Relaxed structures: Sr2HfSiO6

Films of Sr2HfSiO6 with (110) faces were cut to different thicknesses. Each has the bulk's composition, and bare surfaces. The in-plane lattice was held at the bulk's, and all atoms relaxed.

The (110) surface of Sr2HfSiO6 (Fm-3m), 5.5 Å film, relaxed in r2SCAN:
20
Lattice="7.7391 0 0 0 5.4724 0 0 0 18.2812" pbc="T T F"
O 1.935 1.292 6.334
O 1.935 4.181 6.334
Sr 0.255 2.736 6.973
Sr 3.615 2.736 6.973
Si 1.935 0 7.369
O 4.068 0 7.401
O 7.541 0 7.401
Hf 5.804 0 8.311
O 1.935 1.22 8.771
O 1.935 4.252 8.771
O 5.804 1.516 9.51
O 5.804 3.957 9.51
Hf 1.935 2.736 9.971
O 0.198 2.736 10.88
O 3.671 2.736 10.88
Si 5.804 2.736 10.912
Sr 4.124 0 11.308
Sr 7.484 0 11.308
O 5.804 1.444 11.947
O 5.804 4.028 11.947

The (110) surface of Sr2HfSiO6 (Fm-3m), 5.5 Å film, relaxed in PBEsol:
20
Lattice="7.7213 0 0 0 5.4598 0 0 0 18.2812" pbc="T T F"
O 1.93 1.303 6.335
O 1.93 4.157 6.335
Sr 0.265 2.73 7.005
Sr 3.596 2.73 7.005
Si 1.93 0 7.37
O 4.038 0 7.408
O 7.544 0 7.408
Hf 5.791 0 8.296
O 1.93 1.223 8.781
O 1.93 4.236 8.781
O 5.791 1.506 9.5
O 5.791 3.953 9.5
Hf 1.93 2.73 9.985
O 0.178 2.73 10.873
O 3.683 2.73 10.873
Si 5.791 2.73 10.911
Sr 4.126 0 11.276
Sr 7.456 0 11.276
O 5.791 1.427 11.946
O 5.791 4.033 11.946

The (110) surface of Sr2HfSiO6 (Fm-3m), 8.2 Å film, relaxed in r2SCAN:
30
Lattice="7.7391 0 0 0 5.4724 0 0 0 21.0111" pbc="T T F"
O 1.935 1.337 6.529
O 1.935 4.136 6.529
Si 1.935 0 7.461
Sr 0.336 2.736 7.49
Sr 3.534 2.736 7.49
O 3.893 0 7.604
O 7.716 0 7.604
Hf 5.804 0 8.045
O 1.935 1.264 9.051
O 1.935 4.208 9.051
O 5.804 1.483 9.232
O 5.804 3.989 9.232
Sr 0.214 0 10.506
Sr 3.655 0 10.506
Hf 1.935 2.736 10.506
O 4.024 2.736 10.506
Si 5.804 2.736 10.506
O 7.585 2.736 10.506
O 5.804 1.483 11.779
O 5.804 3.989 11.779
O 1.935 1.264 11.96
O 1.935 4.208 11.96
Hf 5.804 0 12.966
O 3.893 0 13.408
O 7.716 0 13.408
Sr 0.336 2.736 13.522
Sr 3.534 2.736 13.522
Si 1.935 0 13.55
O 1.935 1.337 14.482
O 1.935 4.136 14.482

The (110) surface of Sr2HfSiO6 (Fm-3m), 8.2 Å film, relaxed in PBEsol:
30
Lattice="7.7213 0 0 0 5.4598 0 0 0 21.0111" pbc="T T F"
O 1.93 1.346 6.536
O 1.93 4.114 6.536
Si 1.93 0 7.474
Sr 0.342 2.73 7.503
Sr 3.519 2.73 7.503
O 3.878 0 7.61
O 7.704 0 7.61
Hf 5.791 0 8.043
O 1.93 1.258 9.055
O 1.93 4.201 9.055
O 5.791 1.478 9.233
O 5.791 3.982 9.233
Sr 0.216 0 10.506
Sr 3.645 0 10.506
Hf 1.93 2.73 10.506
O 4.009 2.73 10.506
Si 5.791 2.73 10.506
O 7.573 2.73 10.506
O 5.791 1.478 11.778
O 5.791 3.982 11.778
O 1.93 1.258 11.956
O 1.93 4.201 11.956
Hf 5.791 0 12.968
O 3.878 0 13.401
O 7.704 0 13.401
Si 1.93 0 13.537
Sr 0.342 2.73 13.508
Sr 3.519 2.73 13.508
O 1.93 1.346 14.475
O 1.93 4.114 14.475

The (110) surface of Sr2HfSiO6 (Fm-3m), 10.9 Å film, relaxed in r2SCAN:
40
Lattice="7.7391 0 0 0 5.4724 0 0 0 23.7411" pbc="T T F"
O 1.935 1.337 6.535
O 1.935 4.135 6.535
Si 1.935 0 7.469
Sr 0.323 2.736 7.467
Sr 3.547 2.736 7.467
O 3.886 0 7.601
O 7.722 0 7.601
Hf 5.804 0 8.029
O 1.935 1.26 9.056
O 1.935 4.212 9.056
O 5.804 1.492 9.209
O 5.804 3.98 9.209
Hf 1.935 2.736 10.442
Sr 0.091 0 10.539
Sr 3.778 0 10.539
O 4.01 2.736 10.515
Si 5.804 2.736 10.548
O 7.599 2.736 10.515
O 5.804 1.449 11.763
O 5.804 4.024 11.763
O 1.935 1.288 11.979
O 1.935 4.185 11.979
O 0.141 0 13.226
Si 1.935 0 13.193
O 3.729 0 13.226
Sr 3.961 2.736 13.202
Sr 7.648 2.736 13.202
Hf 5.804 0 13.299
O 1.935 1.244 14.532
O 1.935 4.228 14.532
O 5.804 1.476 14.685
O 5.804 3.996 14.685
Hf 1.935 2.736 15.712
O 0.017 2.736 16.141
O 3.853 2.736 16.141
Sr 4.192 0 16.274
Sr 7.416 0 16.274
Si 5.804 2.736 16.272
O 5.804 1.399 17.206
O 5.804 4.074 17.206

The (110) surface of Sr2HfSiO6 (Fm-3m), 10.9 Å film, relaxed in PBEsol:
40
Lattice="7.7213 0 0 0 5.4598 0 0 0 23.7411" pbc="T T F"
O 1.93 1.345 6.543
O 1.93 4.114 6.543
Si 1.93 0 7.488
Sr 0.329 2.73 7.476
Sr 3.531 2.73 7.476
O 3.874 0 7.609
O 7.708 0 7.609
Hf 5.791 0 8.034
O 1.93 1.253 9.06
O 1.93 4.207 9.06
O 5.791 1.486 9.219
O 5.791 3.974 9.219
Hf 1.93 2.73 10.444
Sr 0.093 0 10.545
Sr 3.768 0 10.545
O 3.997 2.73 10.522
O 7.585 2.73 10.522
Si 5.791 2.73 10.552
O 5.791 1.442 11.769
O 5.791 4.017 11.769
O 1.93 1.288 11.972
O 1.93 4.172 11.972
O 0.136 0 13.219
Si 1.93 0 13.189
O 3.724 0 13.219
Sr 3.954 2.73 13.196
Sr 7.628 2.73 13.196
Hf 5.791 0 13.297
O 1.93 1.244 14.522
O 1.93 4.216 14.522
O 5.791 1.477 14.681
O 5.791 3.983 14.681
Hf 1.93 2.73 15.707
O 0.013 2.73 16.132
O 3.848 2.73 16.132
Sr 4.19 0 16.265
Sr 7.392 0 16.265
Si 5.791 2.73 16.253
O 5.791 1.384 17.199
O 5.791 4.075 17.199
